Relaxed structures: MoN

The amount of W in MoN was varied, by putting it in place of one Mo atom (site 2 of 2) in cells of 32 and 8 atoms. In each cell the atoms and the lattice relaxed.

W substituting for Mo (site 2 of 2) in MoN (P63/mmc), 6.25% W, relaxed in r2SCAN (VASP):
{"group": "P-3m1", "cell": {"a": 5.698, "c": 11.421}, "sites": [["Mo", "1a", 0, 0, 0], ["Mo", "2c", 0, 0, 0.2492], ["Mo", "3e", 0, 0.5, 0], ["Mo", "3f", 0, 0.5, 0.5], ["Mo", "6i", 0.0006, 0.5003, 0.7501], ["N", "2d", "1/3", "2/3", 0.6304], ["N", "2d", "1/3", "2/3", 0.8699], ["N", "6i", 0.1655, 0.3311, 0.3702], ["N", "6i", 0.1668, 0.3336, 0.1299], ["W", "1b", 0, 0, 0.5]]}

W substituting for Mo (site 2 of 2) in MoN (P63/mmc), 6.25% W, relaxed in PBE (VASP):
{"group": "P-3m1", "cell": {"a": 5.722, "c": 11.42}, "sites": [["Mo", "1a", 0, 0, 0], ["Mo", "2c", 0, 0, 0.2491], ["Mo", "3e", 0, 0.5, 0], ["Mo", "3f", 0, 0.5, 0.5], ["Mo", "6i", 0.0006, 0.5003, 0.7502], ["N", "2d", "1/3", "2/3", 0.6296], ["N", "2d", "1/3", "2/3", 0.8708], ["N", "6i", 0.1656, 0.3311, 0.371], ["N", "6i", 0.1668, 0.3337, 0.1291], ["W", "1b", 0, 0, 0.5]]}

W substituting for Mo (site 2 of 2) in MoN (P63/mmc), 25% W, relaxed in r2SCAN (VASP):
8
Lattice="2.8462 0 0 -1.4231 2.4649 0 0 0 11.4702" pbc="T T T"
Mo 0 0 0
N 0 1.643 1.484
Mo 0 0 2.853
N 0 1.643 4.25
W 0 0 5.735
N 1.423 0.822 7.22
Mo 0 0 8.617
N 1.423 0.822 9.986

W substituting for Mo (site 2 of 2) in MoN (P63/mmc), 25% W, relaxed in PBE (VASP):
8
Lattice="2.8586 0 0 -1.4293 2.4756 0 0 0 11.4738" pbc="T T T"
Mo 0 0 0
N 0 1.65 1.477
Mo 0 0 2.852
N 0 1.65 4.257
W 0 0 5.737
N 1.429 0.825 7.217
Mo 0 0 8.621
N 1.429 0.825 9.997
